Relaxed structures: KTiO3

In KTiO3, every K atom was replaced by Na, Ba or Pb. Each began in the structure of KTiO3, and the atoms and the lattice relaxed within its symmetry.

KTiO3 (P4mm), relaxed in PBEsol (Quantum ESPRESSO):
{"group": "P4mm", "cell": {"a": 3.631, "c": 5.561}, "sites": [["K", "1b", 0.5, 0.5, 0.998], ["O", "1a", 0, 0, 0.1849], ["O", "2c", 0, 0.5, 0.6104], ["Ti", "1a", 0, 0, 0.4937]]}

KTiO3 (P4mm), relaxed in PW91 (VASP):
{"group": "P4mm", "cell": {"a": 3.684, "c": 5.704}, "sites": [["K", "1b", 0.5, 0.5, 0.998], ["O", "1a", 0, 0, 0.1906], ["O", "2c", 0, 0.5, 0.6074], ["Ti", "1a", 0, 0, 0.494]]}

NaTiO3 (P4mm), unstable to distortion according to a learned potential, relaxed in PBEsol (Quantum ESPRESSO):
{"group": "P4mm", "cell": {"a": 3.576, "c": 5.106}, "sites": [["Na", "1b", 0.5, 0.5, 0.9794], ["O", "1a", 0, 0, 0.1597], ["O", "2c", 0, 0.5, 0.6305], ["Ti", "1a", 0, 0, 0.4974]]}

NaTiO3 (P4mm), unstable to distortion according to a learned potential, relaxed in PW91 (VASP):
{"group": "P4mm", "cell": {"a": 3.621, "c": 5.202}, "sites": [["Na", "1b", 0.5, 0.5, 0.9763], ["O", "1a", 0, 0, 0.1643], ["O", "2c", 0, 0.5, 0.6294], ["Ti", "1a", 0, 0, 0.498]]}

BaTiO3 (P4mm), relaxed in PBEsol (Quantum ESPRESSO):
{"group": "P4mm", "cell": {"a": 3.962, "c": 4.062}, "sites": [["Ba", "1b", 0.5, 0.5, 0.069], ["O", "1a", 0, 0, 0.1003], ["O", "2c", 0, 0.5, 0.5879], ["Ti", "1a", 0, 0, 0.5523]]}

BaTiO3 (P4mm), relaxed in PW91 (VASP):
{"group": "P4mm", "cell": {"a": 3.993, "c": 4.163}, "sites": [["Ba", "1b", 0.5, 0.5, 0.0631], ["O", "1a", 0, 0, 0.1071], ["O", "2c", 0, 0.5, 0.5903], ["Ti", "1a", 0, 0, 0.5467]]}

PbTiO3 (P4mm), relaxed in PW91 (VASP) (doubtful: it relaxed to a cell whose proportions differ from the given one's by over 8%):
{"group": "P4mm", "cell": {"a": 3.836, "c": 4.715}, "sites": [["O", "1a", 0, 0, 0.149], ["O", "2c", 0, 0.5, 0.6317], ["Pb", "1b", 0.5, 0.5, 0.9644], ["Ti", "1a", 0, 0, 0.5207]]}
